Relaxed structures: C8H32B6CrO2

Hydrostatic pressure was applied to C8H32B6CrO2. The atoms and the lattice relaxed at each pressure.

C8H32B6CrO2 (P21/c), spin-polarized, not the ground state, relaxed in r2SCAN+rVV10 (doubtful: the run may have ended in a false, metastable or unconverged electronic or spin state):
{"group": "P2_1/c", "cell": {"a": 8.879, "b": 8.425, "c": 12.342, "beta": 123.32}, "sites": [["B", "4e", 0.1641, 0.7221, 0.5047], ["B", "4e", 0.1922, 0.6573, 0.1328], ["B", "4e", 0.2588, 0.6395, 0.6578], ["C", "4e", 0.1519, 0.1234, 0.8444], ["C", "4e", 0.293, 0.2424, 0.0554], ["C", "4e", 0.3255, 0.2031, 0.8786], ["C", "4e", 0.3518, 0.1713, 0.4769], ["Cr", "2a", 0, 0, 0], ["H", "4e", 0.0109, 0.6625, 0.4161], ["H", "4e", 0.0323, 0.1883, 0.7704], ["H", "4e", 0.0597, 0.6185, 0.1296], ["H", "4e", 0.1107, 0.6366, 0.9914], ["H", "4e", 0.1412, 0.5007, 0.3169], ["H", "4e", 0.1691, 0.5235, 0.6642], ["H", "4e", 0.2298, 0.1809, 0.5904], ["H", "4e", 0.2584, 0.727, 0.7405], ["H", "4e", 0.2635, 0.7187, 0.4675], ["H", "4e", 0.2649, 0.0687, 0.4276], ["H", "4e", 0.3134, 0.5634, 0.1788], ["H", "4e", 0.3161, 0.2457, 0.294], ["H", "4e", 0.4021, 0.1743, 0.1356], ["H", "4e", 0.4109, 0.5962, 0.7053], ["H", "4e", 0.4371, 0.1184, 0.9227], ["H", "4e", 0.4906, 0.1304, 0.5381], ["O", "4e", 0.157, 0.1295, 0.9645]]}

C8H32B6CrO2 (P21/c), spin-polarized, not the ground state, relaxed in rVV10 (doubtful: the run may have ended in a false, metastable or unconverged electronic or spin state):
{"group": "P2_1/c", "cell": {"a": 8.923, "b": 8.425, "c": 12.359, "beta": 123.46}, "sites": [["B", "4e", 0.1651, 0.7241, 0.5053], ["B", "4e", 0.1962, 0.6559, 0.1351], ["B", "4e", 0.2603, 0.6399, 0.6589], ["C", "4e", 0.1539, 0.1237, 0.8434], ["C", "4e", 0.2972, 0.2438, 0.057], ["C", "4e", 0.3271, 0.2051, 0.8775], ["C", "4e", 0.3562, 0.17, 0.4782], ["Cr", "2a", 0, 0, 0], ["H", "4e", 0.0114, 0.6651, 0.4168], ["H", "4e", 0.033, 0.1871, 0.7681], ["H", "4e", 0.0647, 0.6164, 0.1326], ["H", "4e", 0.1138, 0.6337, 0.9924], ["H", "4e", 0.1451, 0.5016, 0.3172], ["H", "4e", 0.1697, 0.5245, 0.6651], ["H", "4e", 0.2354, 0.1788, 0.593], ["H", "4e", 0.2634, 0.7269, 0.7434], ["H", "4e", 0.2639, 0.7189, 0.4677], ["H", "4e", 0.2713, 0.0652, 0.4302], ["H", "4e", 0.3154, 0.2414, 0.2923], ["H", "4e", 0.318, 0.5624, 0.1813], ["H", "4e", 0.4055, 0.1736, 0.1369], ["H", "4e", 0.4111, 0.5942, 0.7048], ["H", "4e", 0.4392, 0.1204, 0.92], ["H", "4e", 0.4963, 0.1311, 0.5396], ["O", "4e", 0.1577, 0.1311, 0.9644]]}

C8H32B6CrO2 (P21/c), at 1.5 GPa, spin-polarized, not the ground state, relaxed in r2SCAN+rVV10 (doubtful: the cells may be in different spin or electronic states, so their differences needn't come from the stated change):
{"group": "P2_1/c", "cell": {"a": 8.76, "b": 8.261, "c": 12.101, "beta": 123.43}, "sites": [["B", "4e", 0.1758, 0.7357, 0.5071], ["B", "4e", 0.202, 0.6418, 0.139], ["B", "4e", 0.2724, 0.6497, 0.668], ["C", "4e", 0.1503, 0.1231, 0.84], ["C", "4e", 0.2984, 0.2415, 0.0565], ["C", "4e", 0.3265, 0.2032, 0.8742], ["C", "4e", 0.3564, 0.17, 0.476], ["Cr", "2a", 0, 0, 0], ["H", "4e", 0.0205, 0.6953, 0.4169], ["H", "4e", 0.0287, 0.1893, 0.7649], ["H", "4e", 0.0629, 0.6048, 0.1294], ["H", "4e", 0.1386, 0.5036, 0.312], ["H", "4e", 0.142, 0.6155, 0.0045], ["H", "4e", 0.1883, 0.5428, 0.6843], ["H", "4e", 0.2371, 0.1806, 0.5943], ["H", "4e", 0.2689, 0.0646, 0.4269], ["H", "4e", 0.2727, 0.7486, 0.7479], ["H", "4e", 0.2818, 0.7292, 0.474], ["H", "4e", 0.3165, 0.2433, 0.2882], ["H", "4e", 0.3235, 0.5449, 0.19], ["H", "4e", 0.4086, 0.1697, 0.1365], ["H", "4e", 0.4279, 0.6117, 0.7158], ["H", "4e", 0.4386, 0.1159, 0.9177], ["H", "4e", 0.4977, 0.1293, 0.5376], ["O", "4e", 0.1577, 0.1295, 0.963]]}

C8H32B6CrO2 (P21/c), at 1.5 GPa, spin-polarized, not the ground state, relaxed in rVV10 (doubtful: the cells may be in different spin or electronic states, so their differences needn't come from the stated change):
{"group": "P2_1/c", "cell": {"a": 8.801, "b": 8.282, "c": 12.1, "beta": 123.26}, "sites": [["B", "4e", 0.1764, 0.7368, 0.5067], ["B", "4e", 0.2045, 0.6417, 0.14], ["B", "4e", 0.2721, 0.6494, 0.6679], ["C", "4e", 0.1537, 0.1238, 0.84], ["C", "4e", 0.3015, 0.2431, 0.0586], ["C", "4e", 0.3289, 0.2061, 0.8742], ["C", "4e", 0.3602, 0.1682, 0.478], ["Cr", "2a", 0, 0, 0], ["H", "4e", 0.0219, 0.6959, 0.4167], ["H", "4e", 0.0313, 0.188, 0.7636], ["H", "4e", 0.067, 0.6034, 0.132], ["H", "4e", 0.1428, 0.6142, 0.0043], ["H", "4e", 0.1447, 0.5036, 0.3137], ["H", "4e", 0.1866, 0.5428, 0.6833], ["H", "4e", 0.2411, 0.1789, 0.5974], ["H", "4e", 0.2742, 0.7471, 0.7492], ["H", "4e", 0.2746, 0.0612, 0.4302], ["H", "4e", 0.2823, 0.7294, 0.4736], ["H", "4e", 0.3175, 0.2383, 0.2879], ["H", "4e", 0.3269, 0.5461, 0.1911], ["H", "4e", 0.4104, 0.1695, 0.1381], ["H", "4e", 0.426, 0.6087, 0.7143], ["H", "4e", 0.4416, 0.1193, 0.9161], ["H", "4e", 0.4981, 0.6292, 0.9603], ["O", "4e", 0.1583, 0.1316, 0.9635]]}

C8H32B6CrO2 (P21/c), at 3 GPa, spin-polarized, not the ground state, relaxed in r2SCAN+rVV10 (doubtful: the run may have ended in a false, metastable or unconverged electronic or spin state):
{"group": "P2_1/c", "cell": {"a": 8.559, "b": 8.046, "c": 11.886, "beta": 124.55}, "sites": [["B", "4e", 0.1736, 0.7257, 0.5072], ["B", "4e", 0.2005, 0.6485, 0.1383], ["B", "4e", 0.2706, 0.6404, 0.6676], ["C", "4e", 0.1396, 0.1208, 0.8305], ["C", "4e", 0.301, 0.2474, 0.0514], ["C", "4e", 0.3229, 0.1965, 0.8647], ["C", "4e", 0.3591, 0.1689, 0.467], ["Cr", "2a", 0, 0, 0], ["H", "4e", 0.0092, 0.6688, 0.4131], ["H", "4e", 0.0148, 0.1912, 0.7534], ["H", "4e", 0.0574, 0.6086, 0.1267], ["H", "4e", 0.1216, 0.5095, 0.3022], ["H", "4e", 0.1238, 0.6248, 0.9923], ["H", "4e", 0.1784, 0.5172, 0.6721], ["H", "4e", 0.24, 0.1686, 0.5882], ["H", "4e", 0.2657, 0.7311, 0.7518], ["H", "4e", 0.2695, 0.0605, 0.4141], ["H", "4e", 0.2767, 0.7159, 0.4698], ["H", "4e", 0.3125, 0.2465, 0.7759], ["H", "4e", 0.3278, 0.5509, 0.1918], ["H", "4e", 0.415, 0.1748, 0.1356], ["H", "4e", 0.4303, 0.5952, 0.7214], ["H", "4e", 0.4365, 0.1044, 0.9119], ["H", "4e", 0.4938, 0.6294, 0.9704], ["O", "4e", 0.1533, 0.132, 0.9577]]}

C8H32B6CrO2 (P21/c), at 4.5 GPa, spin-polarized, not the ground state, relaxed in r2SCAN+rVV10 (doubtful: the run may have ended in a false, metastable or unconverged electronic or spin state):
{"group": "P2_1/c", "cell": {"a": 8.471, "b": 7.896, "c": 11.756, "beta": 124.66}, "sites": [["B", "4e", 0.1812, 0.7232, 0.5097], ["B", "4e", 0.207, 0.6464, 0.14], ["B", "4e", 0.2744, 0.6383, 0.6716], ["C", "4e", 0.1312, 0.1199, 0.824], ["C", "4e", 0.3019, 0.2499, 0.0472], ["C", "4e", 0.3173, 0.1921, 0.8566], ["C", "4e", 0.3589, 0.1689, 0.4597], ["Cr", "2a", 0, 0, 0], ["H", "4e", 0.0058, 0.1928, 0.7462], ["H", "4e", 0.0122, 0.6711, 0.4138], ["H", "4e", 0.0605, 0.602, 0.1234], ["H", "4e", 0.1094, 0.513, 0.2962], ["H", "4e", 0.138, 0.6227, 0.9941], ["H", "4e", 0.1801, 0.5125, 0.6741], ["H", "4e", 0.2446, 0.1617, 0.5857], ["H", "4e", 0.2653, 0.7316, 0.7542], ["H", "4e", 0.2697, 0.0578, 0.4059], ["H", "4e", 0.2856, 0.7061, 0.4728], ["H", "4e", 0.3064, 0.2403, 0.7661], ["H", "4e", 0.3379, 0.55, 0.1968], ["H", "4e", 0.4164, 0.1742, 0.1316], ["H", "4e", 0.4298, 0.096, 0.9044], ["H", "4e", 0.4357, 0.5914, 0.7291], ["H", "4e", 0.4917, 0.631, 0.9788], ["O", "4e", 0.1481, 0.1356, 0.9532]]}

C8H32B6CrO2 (P21/c), at 4.5 GPa, spin-polarized, not the ground state, relaxed in rVV10 (doubtful: the run may have ended in a false, metastable or unconverged electronic or spin state):
{"group": "P2_1/c", "cell": {"a": 8.551, "b": 7.899, "c": 11.822, "beta": 124.81}, "sites": [["B", "4e", 0.1819, 0.7245, 0.5103], ["B", "4e", 0.2091, 0.6449, 0.1407], ["B", "4e", 0.2745, 0.6388, 0.6722], ["C", "4e", 0.1329, 0.1173, 0.8237], ["C", "4e", 0.3058, 0.2498, 0.048], ["C", "4e", 0.3174, 0.1914, 0.8556], ["C", "4e", 0.3621, 0.1696, 0.4601], ["Cr", "2a", 0, 0, 0], ["H", "4e", 0.0061, 0.1869, 0.7436], ["H", "4e", 0.0139, 0.6723, 0.4144], ["H", "4e", 0.0642, 0.5994, 0.1247], ["H", "4e", 0.1147, 0.5173, 0.2994], ["H", "4e", 0.1397, 0.6209, 0.9945], ["H", "4e", 0.1803, 0.5132, 0.6744], ["H", "4e", 0.2525, 0.1606, 0.5886], ["H", "4e", 0.2675, 0.7318, 0.7555], ["H", "4e", 0.2752, 0.0564, 0.4077], ["H", "4e", 0.2862, 0.7065, 0.4742], ["H", "4e", 0.3036, 0.2412, 0.7643], ["H", "4e", 0.3404, 0.5495, 0.1975], ["H", "4e", 0.4185, 0.1708, 0.1309], ["H", "4e", 0.4303, 0.0955, 0.9018], ["H", "4e", 0.4343, 0.5901, 0.7285], ["H", "4e", 0.4879, 0.634, 0.9788], ["O", "4e", 0.147, 0.1381, 0.9525]]}

C8H32B6CrO2 (P21/c), at 6 GPa, spin-polarized, not the ground state, relaxed in r2SCAN+rVV10 (doubtful: the run may have ended in a false, metastable or unconverged electronic or spin state):
{"group": "P2_1/c", "cell": {"a": 8.395, "b": 7.766, "c": 11.656, "beta": 124.76}, "sites": [["B", "4e", 0.1863, 0.7221, 0.5114], ["B", "4e", 0.2105, 0.6441, 0.1407], ["B", "4e", 0.2771, 0.6372, 0.6744], ["C", "4e", 0.1271, 0.1148, 0.8203], ["C", "4e", 0.3029, 0.2489, 0.5437], ["C", "4e", 0.3135, 0.1879, 0.8507], ["C", "4e", 0.3581, 0.169, 0.4536], ["Cr", "2a", 0, 0, 0], ["H", "4e", 0.0013, 0.6842, 0.7611], ["H", "4e", 0.0143, 0.6732, 0.4141], ["H", "4e", 0.062, 0.5956, 0.1211], ["H", "4e", 0.1083, 0.5216, 0.2972], ["H", "4e", 0.147, 0.6205, 0.9954], ["H", "4e", 0.1815, 0.5089, 0.6752], ["H", "4e", 0.2501, 0.1575, 0.585], ["H", "4e", 0.2645, 0.7325, 0.7557], ["H", "4e", 0.2683, 0.056, 0.3993], ["H", "4e", 0.292, 0.7005, 0.4752], ["H", "4e", 0.3007, 0.2352, 0.7584], ["H", "4e", 0.3445, 0.549, 0.1997], ["H", "4e", 0.4176, 0.1719, 0.1274], ["H", "4e", 0.4276, 0.0908, 0.899], ["H", "4e", 0.4399, 0.5894, 0.7345], ["H", "4e", 0.4908, 0.6315, 0.986], ["O", "4e", 0.1433, 0.1391, 0.9494]]}

C8H32B6CrO2 (P21/c), at 6 GPa, spin-polarized, not the ground state, relaxed in rVV10 (doubtful: the run may have ended in a false, metastable or unconverged electronic or spin state):
{"group": "P2_1/c", "cell": {"a": 8.466, "b": 7.798, "c": 11.713, "beta": 124.9}, "sites": [["B", "4e", 0.1868, 0.7222, 0.5115], ["B", "4e", 0.2135, 0.6438, 0.1412], ["B", "4e", 0.2773, 0.6372, 0.6748], ["C", "4e", 0.128, 0.114, 0.8192], ["C", "4e", 0.3055, 0.2478, 0.5438], ["C", "4e", 0.3137, 0.1879, 0.8496], ["C", "4e", 0.3601, 0.1689, 0.4532], ["Cr", "2a", 0, 0, 0], ["H", "4e", 0.0011, 0.6818, 0.7634], ["H", "4e", 0.0152, 0.6735, 0.4143], ["H", "4e", 0.0667, 0.5948, 0.1226], ["H", "4e", 0.1111, 0.5231, 0.2982], ["H", "4e", 0.1486, 0.6202, 0.9956], ["H", "4e", 0.1824, 0.5092, 0.6758], ["H", "4e", 0.2544, 0.1556, 0.5857], ["H", "4e", 0.2676, 0.7314, 0.7575], ["H", "4e", 0.2717, 0.0549, 0.3992], ["H", "4e", 0.2918, 0.7001, 0.4753], ["H", "4e", 0.2992, 0.2354, 0.7566], ["H", "4e", 0.3481, 0.55, 0.2002], ["H", "4e", 0.4192, 0.1714, 0.127], ["H", "4e", 0.428, 0.0909, 0.8976], ["H", "4e", 0.4386, 0.5878, 0.7332], ["H", "4e", 0.4885, 0.633, 0.9866], ["O", "4e", 0.1424, 0.1412, 0.9485]]}
